Monoclinic LaSc3As4Te4 from first principles

LaSc3As4Te4 was derived from ScAsTe (Pnma) by replacing 25% of the Sc by La in an ordered pattern.

We optimised the atoms and lattice with plane-wave HSE06 in VASP, keeping the symmetry. For comparison we relaxed it with r2SCAN (VASP), the machine-learned potential MACE-MPA-0 and PBEsol (VASP).

Computing times, on virtual CPUs of a shared Intel Xeon server
Method | k-points | One run
HSE06 (VASP) | 2×4×2 | 9.3 min on 16 CPUs
PBEsol (VASP) | 4×7×3 | 3.1 min on 2 CPUs
r2SCAN (VASP) | 4×7×3 | 3.7 min on 4 CPUs
CAM-B3LYP (VASP) | 2×4×2 | 7.3 min on 16 CPUs
MACE-MPA-0 | n/a | under 1 s on 1 CPU
One run is the wall time to compute the 12-atom cell from scratch, at fixed geometry with those k-points, plus any analysis of its bands, orbitals and charges, which differs between methods. Semilocal runs correct the energies, forces and stresses of HSE06 (VASP) for a coarse k-mesh, and a single run's time leaves them out.

Spin-orbit coupling is left out of the properties listed below, though the crystal holds Te. The HSE06 k-mesh is coarse, which can put its gap about 0.05 eV off.

Property | HSE06 | r2SCAN | MACE-MPA-0 | PBEsol
Band gap (eV) | 0.36 | 0.15 | n/a | 0.04
Formation energy (eV/atom) | −1.211 | −1.191 | −1.027 | −1.089
Volume per atom (Å³) | 23.75 | 24.22 | 24.38 | 23.13
Bulk modulus (GPa) | n/a | n/a | 58 | n/a

At 0 K, MACE-MPA-0 finds no imaginary vibration in a supercell of 24 atoms. Its HSE06 energy of mixing from ScAsTe and LaAsTe in the Pnma structure is +26 meV/atom.

The crystal is monoclinic, Pm (No. 6), with a = 7.375 Å, b = 3.962 Å, c = 9.755 Å, β = 90.3°. Its sites are La 1b (0.733, 1/2, 0.343); Sc 1a (0.269, 0, 0.667), 1a (0.766, 0, 0.839), 1b (0.235, 1/2, 0.147); As 1b (0.596, 1/2, 0.033), 1a (0.399, 0, 0.954), 1a (0.912, 0, 0.557), 1b (0.107, 1/2, 0.474); Te 1b (0.574, 1/2, 0.657), 1a (0.389, 0, 0.345), 1a (0.934, 0, 0.135), 1b (0.084, 1/2, 0.850).